Relaxed structures: NaFeF3

Biaxial strain was applied to NaFeF3 in the (010) plane. Positive strain is tensile. The atoms and the rest of the lattice relaxed, so that the only stress is the imposed one.

NaFeF3 (Cmcm), +0.5% biaxial strain in the (010) plane, spin-polarized, relaxed in PBE (GPAW):
{"group": "Cmcm", "cell": {"a": 3.163, "b": 10.386, "c": 7.513}, "sites": [["F", "4c", 0, 0.0847, 0.75], ["F", "8f", 0, 0.3705, 0.5565], ["Fe", "4a", 0, 0, 0], ["Na", "4c", 0, 0.2501, 0.25]]}

NaFeF3 (Cmcm), +1% biaxial strain in the (010) plane, spin-polarized, relaxed in PBE (GPAW):
{"group": "Cmcm", "cell": {"a": 3.178, "b": 10.334, "c": 7.55}, "sites": [["F", "4c", 0, 0.0843, 0.75], ["F", "8f", 0, 0.3707, 0.5558], ["Fe", "4a", 0, 0, 0], ["Na", "4c", 0, 0.2502, 0.25]]}

NaFeF3 (Cmcm), +1.5% biaxial strain in the (010) plane, spin-polarized, relaxed in PBE (GPAW):
{"group": "Cmcm", "cell": {"a": 3.194, "b": 10.282, "c": 7.587}, "sites": [["F", "4c", 0, 0.0838, 0.75], ["F", "8f", 0, 0.3708, 0.5552], ["Fe", "4a", 0, 0, 0], ["Na", "4c", 0, 0.2505, 0.25]]}

NaFeF3 (Cmcm), +1.5% biaxial strain in the (010) plane, other dimensions held, spin-polarized, relaxed in PBE (GPAW):
{"group": "Cmcm", "cell": {"a": 3.194, "b": 10.438, "c": 7.587}, "sites": [["F", "4c", 0, 0.0837, 0.75], ["F", "8f", 0, 0.3719, 0.555], ["Fe", "4a", 0, 0, 0], ["Na", "4c", 0, 0.2512, 0.25]]}
